Relaxed structures: K2N2F

In K2N2F, one N atom in 14 was replaced by C, Si or P. All runs used one cell of 35 atoms, in which the atoms and the lattice relaxed.

K2N2F (P-1), relaxed in r2SCAN:
{"group": "P-1", "cell": {"a": 3.785, "b": 3.956, "c": 7.24, "alpha": 86.89, "beta": 74.87, "gamma": 61.49}, "sites": [["F", "1a", 0, 0, 0], ["K", "2i", 0.4615, 0.2911, 0.7857], ["N", "2i", 0.0964, 0.3562, 0.4508]]}

K2N2F (P-1), relaxed in PBEsol:
{"group": "P-1", "cell": {"a": 3.775, "b": 3.919, "c": 7.236, "alpha": 86.53, "beta": 74.9, "gamma": 61.26}, "sites": [["F", "1a", 0, 0, 0], ["K", "2i", 0.4626, 0.2898, 0.7848], ["N", "2i", 0.0974, 0.3543, 0.4507]]}

K2N2F (P-1), relaxed in HSE06:
{"group": "P-1", "cell": {"a": 3.821, "b": 3.982, "c": 7.355, "alpha": 86.97, "beta": 74.99, "gamma": 61.39}, "sites": [["F", "1a", 0, 0, 0], ["K", "2i", 0.4653, 0.2831, 0.7853], ["N", "2i", 0.0949, 0.359, 0.4512]]}

K2N2F (P-1), relaxed in HISS:
{"group": "P-1", "cell": {"a": 3.782, "b": 3.951, "c": 7.326, "alpha": 78.62, "beta": 75.09, "gamma": 61.51}, "sites": [["F", "1a", 0, 0, 0], ["K", "2i", 0.252, 0.2835, 0.2142], ["N", "2i", 0.4546, 0.6407, 0.4513]]}

C substituting for N in K2N2F (P-1), 1 in 14, relaxed in r2SCAN:
35
Lattice="-4.05 3.828 -6.9798 0.5615 5.7347 6.9738 6.4203 1.9172 -6.9748" pbc="T T T"
F 2.371 5.734 -13.917
K 1.706 5.753 -8.402
F 2.918 3.808 -6.95
F -0.569 5.758 -6.974
F 2.905 7.662 -7.009
K 0.621 3.812 -5.496
K -2.905 5.815 -5.519
K 4.036 5.763 -5.536
K 0.543 7.677 -5.483
K 4.065 9.508 -5.502
K 4.092 1.885 -5.428
N -1.624 3.83 -3.956
N 5.398 3.94 -3.862
N 1.947 5.814 -3.857
N 5.423 7.562 -3.851
N 1.977 1.823 -3.789
N -1.538 7.746 -3.814
N 1.936 9.469 -3.809
N 4.453 3.909 -3.183
N 1.008 5.845 -3.166
N 4.48 7.563 -3.167
N 1.028 1.795 -3.115
C -2.454 3.829 -3.13
N -2.483 7.742 -3.132
N 0.998 9.498 -3.118
K -1.138 1.836 -1.47
K 2.334 3.856 -1.546
K 5.86 5.749 -1.491
K -1.122 5.803 -1.488
K 2.4 7.638 -1.487
K -1.101 9.54 -1.446
F -0.005 3.839 -0.055
F 3.494 5.736 -0.003
F 0.028 7.646 0.035
K 1.129 5.722 1.487

C substituting for N in K2N2F (P-1), 1 in 14, relaxed in HSE06:
35
Lattice="-4.0753 3.8628 -7.1119 0.5762 5.8069 7.1103 6.4445 1.937 -7.0963" pbc="T T T"
F 2.378 5.791 -14.184
K 1.751 5.811 -8.53
F -0.551 5.803 -7.115
F 2.938 7.747 -7.146
F 2.92 3.86 -7.047
K 0.598 3.84 -5.64
K 4.028 5.832 -5.612
K -2.94 5.873 -5.645
K 0.513 7.755 -5.557
K 4.058 9.618 -5.587
K 4.067 1.865 -5.495
N -1.642 3.885 -4.054
N 1.934 1.844 -3.862
N 5.402 3.968 -3.947
N 1.909 5.837 -3.916
N 5.451 7.678 -3.891
N -1.573 7.83 -3.9
N 1.969 9.555 -3.868
N 1.02 1.78 -3.156
C -2.422 3.875 -3.188
N 4.489 3.921 -3.246
N 1.022 5.949 -3.178
N 4.525 7.69 -3.2
N -2.499 7.827 -3.208
N 1.058 9.615 -3.153
K 2.359 3.901 -1.614
K -1.119 1.856 -1.477
K 5.908 5.826 -1.515
K -1.107 5.879 -1.498
K 2.445 7.76 -1.492
K -1.066 9.634 -1.489
F -0.036 3.879 -0.021
F 3.515 5.8 -0.007
F 0.029 7.735 0.04
K 1.11 5.793 1.528

Si substituting for N in K2N2F (P-1), 1 in 14, relaxed in r2SCAN:
35
Lattice="-4.0507 3.8071 -7.0493 0.4871 5.6958 7.0829 6.6577 1.9134 -7.1782" pbc="T T T"
Si 3.698 5.693 -10.273
K 1.551 5.703 -8.171
F -0.672 5.8 -7.007
F 2.829 7.625 -6.975
F 2.868 3.769 -6.902
K 4.208 5.698 -5.775
K 4.27 1.881 -5.667
K 4.236 9.448 -5.724
K -2.907 5.752 -5.614
K 0.585 7.734 -5.496
K 0.549 3.746 -5.45
N -1.65 3.759 -4.021
N 5.551 3.798 -3.986
N 2.149 5.836 -3.989
N 5.633 7.478 -4.026
N 2.201 1.732 -3.926
N -1.533 7.747 -3.851
N 2.054 9.586 -3.84
N 1.255 1.722 -3.254
N 4.608 3.798 -3.309
N 1.238 5.876 -3.275
N 4.72 7.493 -3.311
N -2.464 7.752 -3.157
N 1.112 9.562 -3.15
K -0.888 1.833 -1.672
K -0.907 5.752 -1.682
K 2.457 3.853 -1.623
K 6.08 5.636 -1.617
K 2.598 7.694 -1.548
K -1.048 9.468 -1.417
F 0.062 3.83 -0.126
F 3.606 5.706 -0.118
F 0.086 7.57 -0.056
K 1.118 5.693 1.446
F 0.49 5.661 7.008

Si substituting for N in K2N2F (P-1), 1 in 14, relaxed in PBEsol:
35
Lattice="-3.9802 3.7783 -7.0454 0.4584 5.6701 7.0999 6.5925 1.8916 -7.2073" pbc="T T T"
Si 3.598 5.619 -10.318
K 1.569 5.668 -8.144
F -0.639 5.757 -6.991
F 2.828 7.571 -6.974
F 2.839 3.74 -6.908
K 4.207 9.405 -5.76
K 4.219 1.861 -5.69
K 4.178 5.629 -5.749
K -2.855 5.688 -5.611
K 0.621 7.725 -5.462
K 0.52 3.714 -5.441
N 5.57 7.433 -4.053
N 2.184 1.701 -3.959
N -1.667 3.719 -4.03
N 5.533 3.663 -3.96
N 2.144 5.79 -3.981
N -1.497 7.719 -3.856
N 2.097 9.639 -3.817
N 1.243 1.697 -3.272
N 4.575 3.679 -3.29
N 1.23 5.835 -3.261
N 4.66 7.446 -3.325
N -2.429 7.726 -3.156
N 1.134 9.594 -3.137
K -0.881 1.839 -1.7
K -0.925 5.685 -1.705
K 2.444 3.815 -1.62
K 6.008 5.596 -1.642
K 2.566 7.67 -1.566
K -1.003 9.423 -1.442
F 0.045 3.799 -0.121
F 3.563 5.673 -0.134
F 0.047 7.518 -0.06
K 1.08 5.659 1.433
F 0.447 5.645 6.998

P substituting for N in K2N2F (P-1), 1 in 14, relaxed in r2SCAN:
35
Lattice="-4.0413 3.793 -7.0652 0.5091 5.6921 7.0951 6.5448 1.8921 -7.1466" pbc="T T T"
P 3.668 5.634 -10.297
K 1.591 5.688 -8.325
F -0.638 5.75 -7.034
F 2.812 7.603 -6.971
F 2.862 3.755 -6.915
K 4.216 1.881 -5.676
K 4.155 5.686 -5.736
K -2.903 5.68 -5.568
K 4.123 9.454 -5.639
K 0.55 3.754 -5.502
K 0.563 7.656 -5.528
N -1.553 3.746 -4.006
N 5.473 3.755 -3.95
N 5.545 7.53 -3.965
N 2.105 1.778 -3.928
N 2.07 5.779 -3.942
N -1.545 7.677 -3.861
N 1.96 9.54 -3.878
N 4.548 3.763 -3.253
N 4.629 7.542 -3.255
N 1.177 1.756 -3.237
N 1.155 5.805 -3.236
N -2.473 7.689 -3.167
N 1.046 9.517 -3.16
K -0.956 1.889 -1.626
K 2.393 3.819 -1.552
K 5.972 5.629 -1.568
K -1.004 5.686 -1.638
K 2.507 7.68 -1.509
K -1.1 9.446 -1.393
F 0.061 3.813 -0.051
F 3.556 5.693 -0.086
F 0.08 7.554 -0.071
K 1.112 5.702 1.468
F 0.513 5.667 7.021

P substituting for N in K2N2F (P-1), 1 in 14, relaxed in PBEsol:
35
Lattice="-3.9758 3.7714 -7.0619 0.488 5.6677 7.1034 6.4804 1.8808 -7.1673" pbc="T T T"
P 3.602 5.591 -10.333
K 1.604 5.66 -8.298
F -0.61 5.719 -7.022
F 2.813 7.558 -6.982
F 2.844 3.742 -6.93
K 4.161 1.87 -5.688
K 4.124 5.641 -5.703
K 4.084 9.415 -5.66
K -2.854 5.642 -5.567
K 0.541 3.728 -5.499
K 0.584 7.641 -5.506
N 2.082 1.756 -3.951
N -1.545 3.723 -4.014
N 5.487 7.51 -3.983
N 5.452 3.675 -3.947
N 2.06 5.742 -3.939
N -1.514 7.647 -3.867
N 1.98 9.547 -3.882
N 4.571 7.523 -3.263
N 1.157 1.745 -3.247
N 4.52 3.687 -3.244
N 1.14 5.766 -3.228
N -2.444 7.653 -3.166
N 1.063 9.524 -3.154
K -0.945 1.889 -1.638
K 2.385 3.794 -1.558
K -1.004 5.644 -1.65
K 5.902 5.604 -1.591
K 2.476 7.651 -1.526
K -1.065 9.407 -1.42
F 0.048 3.791 -0.051
F 3.516 5.667 -0.099
F 0.063 7.516 -0.076
K 1.078 5.674 1.462
F 0.488 5.647 7.015

P substituting for N in K2N2F (P-1), 1 in 14, relaxed in HSE06:
35
Lattice="-4.0931 3.7911 -7.1661 0.4849 5.7704 7.2576 6.6903 1.863 -7.2989" pbc="T T T"
P 3.763 5.532 -10.443
K 1.694 5.697 -8.48
F -0.615 5.757 -7.13
F 2.807 7.647 -7.019
F 2.791 3.74 -6.908
K 4.272 1.865 -5.868
K 4.188 5.677 -5.903
K 0.466 3.714 -5.578
K -2.933 5.621 -5.592
K 0.548 7.698 -5.602
K 4.065 9.517 -5.624
N 2.175 1.683 -4.062
N -1.623 3.679 -4.051
N 5.589 3.679 -4.02
N 2.107 5.793 -4.016
N 5.602 7.602 -3.999
N -1.578 7.781 -3.91
N 1.949 9.681 -3.881
N 1.3 1.631 -3.323
N 4.69 3.741 -3.318
N 1.222 5.854 -3.295
N 4.718 7.617 -3.273
N -2.445 7.871 -3.162
N 1.063 9.626 -3.15
K -0.832 1.937 -1.737
K -0.983 5.694 -1.747
K 2.504 3.85 -1.568
K 6.148 5.69 -1.568
K 2.568 7.788 -1.455
K -1.11 9.511 -1.269
F 3.753 5.751 -0.2
F 0.143 7.585 -0.121
F 0.091 3.825 -0.029
K 0.979 5.749 1.556
F 0.493 5.767 7.177

P substituting for N in K2N2F (P-1), 1 in 14, relaxed in HISS:
35
Lattice="-4.1616 3.7055 -7.1308 0.4777 5.6973 7.2608 6.8083 1.7941 -7.2814" pbc="T T T"
P 3.85 5.234 -10.305
K 1.704 5.58 -8.422
F -0.621 5.643 -7.05
F 2.777 7.511 -6.956
F 2.709 3.628 -6.762
K 4.373 1.808 -5.921
K 4.142 5.543 -5.912
K 0.491 7.59 -5.553
K 4.007 9.355 -5.557
K 0.423 3.579 -5.481
K -2.951 5.515 -5.445
N -1.689 3.486 -3.972
N 5.621 3.69 -4.004
N 2.227 5.736 -3.968
N 5.547 7.482 -3.978
N -1.67 7.841 -3.912
N 1.947 9.505 -3.797
N 1.484 1.349 -3.386
N 4.72 3.755 -3.327
N 1.316 5.756 -3.292
N 4.708 7.498 -3.228
N -2.475 7.952 -3.104
N 1.105 9.41 -3.044
K -0.985 5.593 -1.877
K -0.637 1.899 -1.807
K 6.299 5.618 -1.563
K 2.586 3.84 -1.526
K 2.609 7.652 -1.36
K -1.155 9.349 -1.121
F 3.955 5.678 -0.269
F 0.256 3.742 -0.128
F 0.155 7.423 -0.149
F 0.001 0.037 -0.021
K 0.815 5.62 1.532
N 2.759 6.942 3.072
